Relaxed structures: V8Ga2C3N3

The amount of Ta in V8Ga2C3N3 was varied, by putting it in place of one V atom (next to 3 N) in cells of 48 and 16 atoms. In each cell the atoms and the lattice relaxed.

Ta substituting for V (next to 3 N) in V8Ga2C3N3 (P-3m1), 4.17% Ta, relaxed in r2SCAN:
{"group": "P31m", "cell": {"a": 5.073, "c": 22.298}, "sites": [["C", "1a", 0, 0, 0.9991], ["C", "2b", "1/3", "2/3", 0.9989], ["C", "3c", 0, 0.3334, 0.8896], ["C", "3c", 0, 0.6685, 0.1084], ["Ga", "3c", 0, 0.3625, 0.2497], ["Ga", "3c", 0, 0.6668, 0.7479], ["N", "1a", 0, 0, 0.5016], ["N", "2b", "1/3", "2/3", 0.5021], ["N", "3c", 0, 0.3334, 0.6083], ["N", "3c", 0, 0.6711, 0.396], ["Ta", "1a", 0, 0, 0.3413], ["V", "1a", 0, 0, 0.1567], ["V", "1a", 0, 0, 0.6523], ["V", "1a", 0, 0, 0.8426], ["V", "2b", "1/3", "2/3", 0.1547], ["V", "2b", "1/3", "2/3", 0.3507], ["V", "2b", "1/3", "2/3", 0.6519], ["V", "2b", "1/3", "2/3", 0.8426], ["V", "3c", 0, 0.333, 0.0541], ["V", "3c", 0, 0.3438, 0.4463], ["V", "3c", 0, 0.6665, 0.9439], ["V", "3c", 0, 0.6682, 0.5572]]}

Ta substituting for V (next to 3 N) in V8Ga2C3N3 (P-3m1), 4.17% Ta, relaxed in PBEsol:
{"group": "P31m", "cell": {"a": 5.042, "c": 22.184}, "sites": [["C", "1a", 0, 0, 0.001], ["C", "2b", "1/3", "2/3", 0.0011], ["C", "3c", 0, 0.3317, 0.8919], ["C", "3c", 0, 0.6666, 0.1101], ["Ga", "3c", 0, 0.3332, 0.2521], ["Ga", "3c", 0, 0.6409, 0.7505], ["N", "1a", 0, 0, 0.4984], ["N", "2b", "1/3", "2/3", 0.4978], ["N", "3c", 0, 0.3318, 0.6039], ["N", "3c", 0, 0.667, 0.3918], ["Ta", "1a", 0, 0, 0.6579], ["V", "1a", 0, 0, 0.1574], ["V", "1a", 0, 0, 0.3478], ["V", "1a", 0, 0, 0.8436], ["V", "2b", "1/3", "2/3", 0.1574], ["V", "2b", "1/3", "2/3", 0.3481], ["V", "2b", "1/3", "2/3", 0.6492], ["V", "2b", "1/3", "2/3", 0.8453], ["V", "3c", 0, 0.3332, 0.4428], ["V", "3c", 0, 0.3335, 0.0562], ["V", "3c", 0, 0.6592, 0.5535], ["V", "3c", 0, 0.6668, 0.9459]]}

Ta substituting for V (next to 3 N) in V8Ga2C3N3 (P-3m1), 4.17% Ta, relaxed in HSE06 (doubtful: the cells may differ in a second way, such as a distortion that only some of them made, so their differences needn't come from the stated change):
{"group": "P31m", "cell": {"a": 5.053, "c": 22.113}, "sites": [["C", "1a", 0, 0, 0.9992], ["C", "2b", "1/3", "2/3", 0.9989], ["C", "3c", 0, 0.3337, 0.8898], ["C", "3c", 0, 0.6692, 0.1083], ["Ga", "3c", 0, 0.3706, 0.2498], ["Ga", "3c", 0, 0.671, 0.7476], ["N", "1a", 0, 0, 0.4994], ["N", "2b", "1/3", "2/3", 0.5024], ["N", "3c", 0, 0.3514, 0.6071], ["N", "3c", 0, 0.6816, 0.3969], ["Ta", "1a", 0, 0, 0.3403], ["V", "1a", 0, 0, 0.1566], ["V", "1a", 0, 0, 0.6474], ["V", "1a", 0, 0, 0.8429], ["V", "2b", "1/3", "2/3", 0.1542], ["V", "2b", "1/3", "2/3", 0.3544], ["V", "2b", "1/3", "2/3", 0.6524], ["V", "2b", "1/3", "2/3", 0.843], ["V", "3c", 0, 0.3327, 0.0543], ["V", "3c", 0, 0.3519, 0.4453], ["V", "3c", 0, 0.6665, 0.9437], ["V", "3c", 0, 0.6945, 0.5584]]}

Ta substituting for V (next to 3 N) in V8Ga2C3N3 (P-3m1), 12.5% Ta, relaxed in r2SCAN:
16
Lattice="2.9145 0 0 -1.4572 2.524 0 0 0 22.7812" pbc="T T T"
V 0 1.683 1.154
C 1.457 0.841 2.365
V 0 0 3.42
Ga 0 1.683 5.523
Ta 0 0 7.779
N 1.457 0.841 9.148
V 0 1.683 10.403
N 0 0 11.549
V 1.457 0.841 12.693
N 0 1.683 13.912
V 0 0 14.979
Ga 1.457 0.841 17.083
V 0 0 19.204
C 0 1.683 20.257
V 1.457 0.841 21.468
C 0 0 22.702

Ta substituting for V (next to 3 N) in V8Ga2C3N3 (P-3m1), 12.5% Ta, relaxed in PBEsol:
16
Lattice="2.8976 0 0 -1.4488 2.5094 0 0 0 22.6491" pbc="T T T"
V 0 1.673 1.147
C 1.449 0.836 2.344
V 0 0 3.398
Ga 0 1.673 5.49
Ta 0 0 7.742
N 1.449 0.836 9.096
V 0 1.673 10.34
N 0 0 11.485
V 1.449 0.836 12.632
N 0 1.673 13.834
V 0 0 14.882
Ga 1.449 0.836 16.983
V 0 0 19.091
C 0 1.673 20.143
V 1.449 0.836 21.34
C 0 0 22.569

Ta substituting for V (next to 3 N) in V8Ga2C3N3 (P-3m1), 12.5% Ta, relaxed in HSE06:
16
Lattice="2.8912 0 0 -1.4456 2.5038 0 0 0 22.722" pbc="T T T"
V 0 1.669 1.141
C 1.446 0.835 2.339
V 0 0 3.383
Ga 0 1.669 5.49
Ta 0 0 7.768
N 1.446 0.835 9.138
V 0 1.669 10.38
N 0 0 11.541
V 1.446 0.835 12.682
N 0 1.669 13.885
V 0 0 14.927
Ga 1.446 0.835 17.043
V 0 0 19.167
C 0 1.669 20.21
V 1.446 0.835 21.408
C 0 0 22.636
